Relaxed structures: HfTiGeSi3

Biaxial strain was applied to HfTiGeSi3 in the (010) plane. Positive strain is tensile. Indices refer to the conventional cell of the ordered crystal (C2). The atoms and the rest of the lattice relaxed, so that the only stress is the imposed one.

HfTiGeSi3 (C2), relaxed in PBE (VASP):
{"group": "C2", "cell": {"a": 4.997, "b": 8.568, "c": 5.059, "beta": 119.44}, "sites": [["Ge", "2b", 0, 0.5875, 0.5], ["Hf", "2b", 0, 0.2502, 0.5], ["Si", "2a", 0, 0.1599, 0], ["Si", "2a", 0, 0.8434, 0], ["Si", "2b", 0, 0.911, 0.5], ["Ti", "2a", 0, 0.498, 0]]}

HfTiGeSi3 (C2), -0.8% biaxial strain in the (010) plane, relaxed in PBE (VASP):
{"group": "C2", "cell": {"a": 4.957, "b": 8.585, "c": 5.019, "beta": 119.44}, "sites": [["Ge", "2b", 0, 0.5872, 0.5], ["Hf", "2b", 0, 0.2503, 0.5], ["Si", "2a", 0, 0.1596, 0], ["Si", "2a", 0, 0.8438, 0], ["Si", "2b", 0, 0.9112, 0.5], ["Ti", "2a", 0, 0.4979, 0]]}

HfTiGeSi3 (C2), -1.6% biaxial strain in the (010) plane, relaxed in PBE (VASP):
{"group": "C2", "cell": {"a": 4.917, "b": 8.606, "c": 4.978, "beta": 119.44}, "sites": [["Ge", "2b", 0, 0.5869, 0.5], ["Hf", "2b", 0, 0.2504, 0.5], ["Si", "2a", 0, 0.1592, 0], ["Si", "2a", 0, 0.8442, 0], ["Si", "2b", 0, 0.9115, 0.5], ["Ti", "2a", 0, 0.4978, 0]]}

HfTiGeSi3 (C2), -2.4% biaxial strain in the (010) plane, relaxed in PBE (VASP):
{"group": "C2", "cell": {"a": 4.877, "b": 8.63, "c": 4.938, "beta": 119.44}, "sites": [["Ge", "2b", 0, 0.5866, 0.5], ["Hf", "2b", 0, 0.2506, 0.5], ["Si", "2a", 0, 0.1587, 0], ["Si", "2a", 0, 0.8448, 0], ["Si", "2b", 0, 0.9118, 0.5], ["Ti", "2a", 0, 0.4976, 0]]}

HfTiGeSi3 (C2), -2.4% biaxial strain in the (010) plane, other dimensions held, relaxed in PBE (VASP):
{"group": "C2", "cell": {"a": 4.877, "b": 8.568, "c": 4.938, "beta": 119.44}, "sites": [["Ge", "2b", 0, 0.5867, 0.5], ["Hf", "2b", 0, 0.2504, 0.5], ["Si", "2a", 0, 0.1591, 0], ["Si", "2a", 0, 0.8442, 0], ["Si", "2b", 0, 0.9118, 0.5], ["Ti", "2a", 0, 0.4978, 0]]}
